Relaxed structures: SrTa2O6

In SrTa2O6, one Sr atom in 4 was replaced by Na, K or Ba. All runs used one cell of 36 atoms, in which the atoms and the lattice relaxed.

SrTa2O6 (Pnma), relaxed in r2SCAN:
{"group": "Pnma", "cell": {"a": 11.044, "b": 7.638, "c": 5.625}, "sites": [["O", "4c", 0.1298, 0.75, 0.6386], ["O", "4c", 0.1461, 0.25, 0.4696], ["O", "8d", 0.0242, 0.5337, 0.2819], ["O", "8d", 0.2135, 0.049, 0.859], ["Sr", "4c", 0.0394, 0.25, 0.0378], ["Ta", "8d", 0.1426, 0.5043, 0.5354]]}

SrTa2O6 (Pnma), relaxed in PBEsol:
{"group": "Pnma", "cell": {"a": 11.035, "b": 7.62, "c": 5.586}, "sites": [["O", "4c", 0.1288, 0.75, 0.6418], ["O", "4c", 0.1459, 0.25, 0.4669], ["O", "8d", 0.0238, 0.5347, 0.28], ["O", "8d", 0.2135, 0.0508, 0.86], ["Sr", "4c", 0.0406, 0.25, 0.0397], ["Ta", "8d", 0.142, 0.5043, 0.5367]]}

Na substituting for Sr in SrTa2O6 (Pnma), 1 in 4, spin-polarized, relaxed in r2SCAN:
36
Lattice="-0.0086 0 -5.6166 0 -7.6428 0 -11.0626 0 -0.0171" pbc="T T T"
O -7.133 -5.732 -5.479
Ta -3.972 -7.634 -5.419
Sr -0.448 -5.732 -5.395
Ta -3.972 -3.83 -5.419
O -4.136 -5.732 -4.879
O -8.702 -3.46 -4.835
O -8.702 -0.361 -4.835
O -5.798 -3.565 -4.412
O -5.798 -0.256 -4.412
O -0.266 -3.565 -4.024
O -0.266 -0.256 -4.024
O -9.636 -5.732 -3.593
O -3.151 -3.506 -3.624
O -3.151 -0.315 -3.624
Ta -9.484 -7.608 -3.012
Sr -5.972 -5.732 -3.028
O -1.596 -5.732 -2.96
Ta -9.484 -3.857 -3.012
O -9.451 -1.911 -2.654
Na -5.247 -1.911 -2.699
Ta -1.576 -3.788 -2.596
Ta -1.576 -0.033 -2.596
O -7.902 -7.259 -2.023
O -7.902 -4.205 -2.023
O -1.442 -1.911 -2.036
O -10.797 -7.391 -1.587
O -10.797 -4.073 -1.587
O -5.265 -7.403 -1.238
O -5.265 -4.061 -1.238
O -2.364 -7.268 -0.788
O -2.364 -4.196 -0.788
O -6.988 -1.911 -0.791
Ta -7.093 -3.773 -0.212
Sr -10.617 -1.911 -0.211
Ta -7.093 -0.049 -0.212
O -3.875 -1.911 -0.14

Na substituting for Sr in SrTa2O6 (Pnma), 1 in 4, spin-polarized, relaxed in PBEsol:
36
Lattice="-0.0063 0 -5.5868 0 -7.6267 0 -11.0533 0 -0.0124" pbc="T T T"
Ta -3.975 -7.614 -5.39
O -7.139 -5.72 -5.423
Sr -0.46 -5.72 -5.359
Ta -3.975 -3.826 -5.39
O -4.132 -5.72 -4.83
O -8.695 -3.443 -4.811
O -8.695 -0.37 -4.811
O -5.789 -3.561 -4.377
O -5.789 -0.253 -4.377
O -0.258 -3.55 -4.012
O -0.258 -0.263 -4.012
O -9.639 -5.72 -3.586
O -3.141 -3.492 -3.602
O -3.141 -0.322 -3.602
Ta -9.481 -7.592 -3
Sr -5.972 -5.72 -3.019
O -1.582 -5.72 -2.955
Ta -9.481 -3.848 -3
Na -5.222 -1.907 -2.672
Ta -1.569 -3.779 -2.577
O -9.439 -1.907 -2.624
Ta -1.569 -0.034 -2.577
O -7.894 -7.23 -2.015
O -7.894 -4.21 -2.015
O -1.426 -1.907 -2.006
O -10.787 -7.369 -1.564
O -10.787 -4.071 -1.564
O -5.27 -7.376 -1.238
O -5.27 -4.064 -1.238
O -2.364 -7.239 -0.783
O -2.364 -4.201 -0.783
O -6.985 -1.907 -0.787
Ta -7.082 -3.77 -0.217
Sr -10.593 -1.907 -0.215
Ta -7.082 -0.043 -0.217
O -3.876 -1.907 -0.139

K substituting for Sr in SrTa2O6 (Pnma), 1 in 4, spin-polarized, relaxed in r2SCAN:
36
Lattice="0.0083 0 -5.6836 0 -7.6968 0 -11.025 0 0.0164" pbc="T T T"
O -7.188 -5.773 -5.508
Sr -0.391 -5.773 -5.465
Ta -3.936 -3.818 -5.508
Ta -3.936 -0.031 -5.508
O -4.112 -5.773 -4.946
O -8.679 -3.499 -4.849
O -8.679 -0.35 -4.849
O -5.755 -3.659 -4.482
O -5.755 -0.189 -4.482
O -0.251 -3.6 -4.069
O -0.251 -0.249 -4.069
O -3.117 -3.638 -3.7
O -3.117 -0.211 -3.7
O -9.583 -5.773 -3.551
Ta -9.433 -7.673 -3.028
Sr -5.973 -5.773 -3.044
O -1.54 -5.773 -2.956
Ta -9.433 -3.872 -3.028
O -9.412 -1.924 -2.662
K -5.148 -1.924 -2.665
Ta -1.543 -3.831 -2.627
Ta -1.543 -0.017 -2.627
O -1.488 -1.924 -2.119
O -7.85 -7.345 -2.024
O -7.85 -4.2 -2.024
O -10.752 -7.469 -1.582
O -10.752 -4.076 -1.582
O -5.246 -7.352 -1.198
O -5.246 -4.194 -1.198
O -2.353 -7.334 -0.807
O -2.353 -4.211 -0.807
O -6.988 -1.924 -0.662
Ta -7.093 -3.824 -0.182
Sr -10.574 -1.924 -0.186
Ta -7.093 -0.024 -0.182
O -3.884 -1.924 -0.134

K substituting for Sr in SrTa2O6 (Pnma), 1 in 4, spin-polarized, relaxed in PBEsol:
36
Lattice="0.0009 0 -5.6533 0 -7.6617 0 -11.0354 0 0.0018" pbc="T T T"
Ta -3.964 -7.634 -5.466
O -7.202 -5.746 -5.482
Ta -3.964 -3.859 -5.466
Sr -0.444 -5.746 -5.428
O -4.081 -5.746 -4.88
O -8.691 -3.478 -4.849
O -8.691 -0.352 -4.849
O -5.782 -3.66 -4.451
O -5.782 -0.17 -4.451
O -0.247 -3.574 -4.058
O -0.247 -0.257 -4.058
O -3.104 -3.565 -3.671
O -3.104 -0.266 -3.671
O -9.614 -5.746 -3.58
Ta -9.459 -7.633 -3.033
Sr -5.964 -5.746 -3.044
O -1.544 -5.746 -2.96
Ta -9.459 -3.859 -3.033
O -9.417 -1.915 -2.658
K -5.109 -1.915 -2.666
Ta -1.552 -3.801 -2.612
Ta -1.552 -0.03 -2.612
O -1.439 -1.915 -2.062
O -7.87 -7.286 -2.032
O -7.87 -4.207 -2.032
O -10.761 -7.418 -1.58
O -10.761 -4.075 -1.58
O -5.273 -7.352 -1.22
O -5.273 -4.141 -1.22
O -2.366 -7.293 -0.815
O -2.366 -4.2 -0.815
O -7.003 -1.915 -0.692
Ta -7.09 -3.805 -0.216
Sr -10.574 -1.915 -0.206
Ta -7.09 -0.026 -0.216
O -3.911 -1.915 -0.06

K substituting for Sr in SrTa2O6 (Pnma), 1 in 4, spin-polarized, relaxed in HSE06:
36
Lattice="0.0187 0 -5.6853 0 -7.7157 0 -11.033 0 0.0365" pbc="T T T"
O -7.167 -5.787 -5.477
Sr -0.37 -5.787 -5.467
Ta -3.93 -3.793 -5.523
Ta -3.93 -0.065 -5.523
O -4.122 -5.787 -4.94
O -8.66 -3.526 -4.807
O -8.66 -0.331 -4.807
O -5.723 -3.674 -4.474
O -5.723 -0.183 -4.474
O -0.229 -3.623 -4.07
O -0.229 -0.235 -4.07
O -3.083 -3.658 -3.745
O -3.083 -0.2 -3.745
O -9.576 -5.787 -3.496
Ta -9.442 -7.695 -3.004
Sr -6 -5.787 -3.013
O -1.531 -5.787 -2.953
Ta -9.442 -3.879 -3.004
K -5.2 -1.929 -2.656
Ta -1.538 -3.841 -2.636
O -9.421 -1.929 -2.649
Ta -1.538 -0.017 -2.636
O -1.487 -1.929 -2.15
O -7.865 -7.379 -1.981
O -7.865 -4.195 -1.981
O -10.769 -7.502 -1.562
O -10.769 -4.072 -1.562
O -5.257 -7.358 -1.176
O -5.257 -4.216 -1.176
O -2.377 -7.358 -0.832
O -2.377 -4.216 -0.832
O -6.996 -1.929 -0.599
Ta -7.091 -3.837 -0.154
Sr -10.566 -1.929 -0.166
O -3.893 -1.929 -0.183
Ta -7.091 -0.021 -0.154

Ba substituting for Sr in SrTa2O6 (Pnma), 1 in 4, relaxed in r2SCAN:
36
Lattice="0.0109 0 -5.7091 0 -7.6802 0 -11.0112 0 0.0217" pbc="T T T"
Ta -3.917 -7.631 -5.509
O -7.191 -5.76 -5.547
Sr -0.405 -5.76 -5.496
Ta -3.917 -3.89 -5.509
O -4.017 -5.76 -4.921
O -8.668 -3.484 -4.876
O -8.668 -0.356 -4.876
O -5.772 -3.674 -4.488
O -5.772 -0.166 -4.488
O -0.249 -3.593 -4.09
O -0.249 -0.247 -4.09
O -3.114 -3.522 -3.685
O -3.114 -0.318 -3.685
O -9.556 -5.76 -3.586
Sr -5.934 -5.76 -3.061
Ta -9.43 -7.654 -3.043
O -1.568 -5.76 -2.983
Ta -9.43 -3.867 -3.043
Ta -1.552 -3.813 -2.651
O -9.386 -1.92 -2.683
Ba -5.129 -1.92 -2.666
Ta -1.552 -0.027 -2.651
O -1.434 -1.92 -2.092
O -7.828 -7.34 -2.044
O -7.828 -4.18 -2.044
O -10.723 -7.437 -1.596
O -10.723 -4.083 -1.596
O -5.245 -7.375 -1.205
O -5.245 -4.146 -1.205
O -2.349 -7.33 -0.823
O -2.349 -4.191 -0.823
O -6.973 -1.92 -0.674
Ta -7.101 -3.828 -0.189
Sr -10.582 -1.92 -0.195
Ta -7.101 -0.012 -0.189
O -3.929 -1.92 -0.076

Ba substituting for Sr in SrTa2O6 (Pnma), 1 in 4, relaxed in PBEsol:
36
Lattice="0.0094 0 -5.6625 0 -7.6591 0 -11.0121 0 0.0184" pbc="T T T"
Ta -3.927 -7.609 -5.458
O -7.185 -5.744 -5.476
Ta -3.927 -3.88 -5.458
Sr -0.424 -5.744 -5.437
O -4.037 -5.744 -4.86
O -8.666 -3.457 -4.842
O -8.666 -0.373 -4.842
O -5.767 -3.65 -4.439
O -5.767 -0.18 -4.439
O -0.244 -3.573 -4.069
O -0.244 -0.257 -4.069
O -3.112 -3.496 -3.654
O -3.112 -0.333 -3.654
O -9.573 -5.744 -3.579
Sr -5.955 -5.744 -3.052
Ta -9.439 -7.633 -3.026
O -1.566 -5.744 -2.984
Ta -9.439 -3.856 -3.026
Ta -1.544 -3.802 -2.624
O -9.392 -1.915 -2.641
Ba -5.099 -1.915 -2.634
Ta -1.544 -0.027 -2.624
O -1.423 -1.915 -2.055
O -7.835 -7.3 -2.031
O -7.835 -4.189 -2.031
O -10.732 -7.407 -1.574
O -10.732 -4.082 -1.574
O -5.254 -7.348 -1.21
O -5.254 -4.14 -1.21
O -2.355 -7.291 -0.815
O -2.355 -4.198 -0.815
O -6.96 -1.915 -0.694
Ta -7.093 -3.817 -0.196
Sr -10.565 -1.915 -0.21
Ta -7.093 -0.013 -0.196
O -3.931 -1.915 -0.094

Ba substituting for Sr in SrTa2O6 (Pnma), 1 in 4, relaxed in HSE06:
36
Lattice="0.0093 0 -5.7058 0 -7.6748 0 -11.0257 0 0.0185" pbc="T T T"
Ta -3.929 -7.628 -5.508
O -7.187 -5.756 -5.543
Sr -0.409 -5.756 -5.492
Ta -3.929 -3.884 -5.508
O -4.024 -5.756 -4.943
O -8.664 -3.49 -4.858
O -8.664 -0.347 -4.858
O -5.77 -3.675 -4.484
O -5.77 -0.162 -4.484
O -0.239 -3.6 -4.087
O -0.239 -0.238 -4.087
O -3.105 -3.525 -3.703
O -3.105 -0.312 -3.703
O -9.567 -5.756 -3.565
Sr -5.95 -5.756 -3.058
Ta -9.448 -7.65 -3.041
O -1.566 -5.756 -2.985
Ta -9.448 -3.862 -3.041
Ta -1.551 -3.812 -2.653
O -9.408 -1.919 -2.683
Ba -5.122 -1.919 -2.665
Ta -1.551 -0.025 -2.653
O -1.439 -1.919 -2.114
O -7.857 -7.342 -2.023
O -7.857 -4.17 -2.023
O -10.752 -7.441 -1.6
O -10.752 -4.071 -1.6
O -5.265 -7.382 -1.205
O -5.265 -4.13 -1.205
O -2.371 -7.334 -0.843
O -2.371 -4.178 -0.843
O -6.979 -1.919 -0.66
Ta -7.103 -3.826 -0.188
Sr -10.593 -1.919 -0.199
Ta -7.103 -0.011 -0.188
O -3.941 -1.919 -0.08
